V2Nb2C3Si (P3m1)

The starting structure is that of Nb4AlC3 (P6_3/mmc), with half of the Nb replaced by V and Al replaced by Si in one ordered arrangement.

The geometry is from r2SCAN (our DFT code, 500 eV cutoff) under symmetry constraints. Single-point runs followed with the hybrid HSE06 (our DFT code). Values from PBEsol (our DFT code) and the machine-learned potential PET-OMat-S follow a separate relaxation.

Computing times, on virtual CPUs of a shared Intel Xeon server
Method | k-points | One run
r2SCAN (our DFT code) | 12×12×2 | 2.3 min on 1 CPU
r2SCAN (VASP) | 12×12×2 | not given
PBEsol (our DFT code) | 12×12×2 | 96 s on 1 CPU
r2SCAN+SOC (our DFT code) | 12×12×2 | 84 s on 4 CPUs
TM (VASP) | 12×12×2 | not given
HSE06 (our DFT code) | 11×11×2 | 1.8 min on 8 CPUs
HISS (our DFT code) | 11×11×2 | 2.2 min on 8 CPUs
PET-OMat-S | n/a | under 1 s on 1 CPU
One run is the wall time to compute the 16-atom cell from scratch, at fixed geometry with those k-points, plus any analysis of its bands, orbitals and charges, which differs between methods.

The formation energy's elemental references include diamond-cubic C. HSE06 tends to make a metal's bands too wide and its moments too large, so a GGA is often nearer to measurement. The density of states is a broadened average over interpolated bands, and can be 20% or more from the value at the Fermi level itself.

Property | Method and value
Formation energy (eV/atom) | r2SCAN gives −0.588, PBEsol gives −0.575, PET-OMat-S gives −0.507
Bulk modulus (GPa) | PBEsol gives 252, PET-OMat-S gives 229
Density of states within 0.4 eV of E_F (states/eV per atom) | r2SCAN gives 0.53, PBEsol gives 0.54, HSE06 gives 0.42
Shear modulus (GPa) | PBEsol gives 146, PET-OMat-S gives 141

At 0 K, PBEsol finds no imaginary vibration at the zone centre.

The crystal is trigonal (P3m1). Its primitive cell in extended XYZ format, in Å:
16
Lattice="3.0689 0 0 -1.5344 2.6577 0 0 0 22.2959" pbc="T T T"
C 0 1.772 19.521
C 1.534 0.886 8.837
C 1.534 0.886 2.242
C 0 0 11.48
C 0 1.772 13.849
C 0 0 22.201
Si 0 1.772 5.53
Si 1.534 0.886 16.675
V 0 0 18.502
V 0 0 14.843
V 0 1.772 1.097
V 1.534 0.886 12.664
Nb 0 0 7.589
Nb 0 0 3.475
Nb 1.534 0.886 20.851
Nb 0 1.772 10.157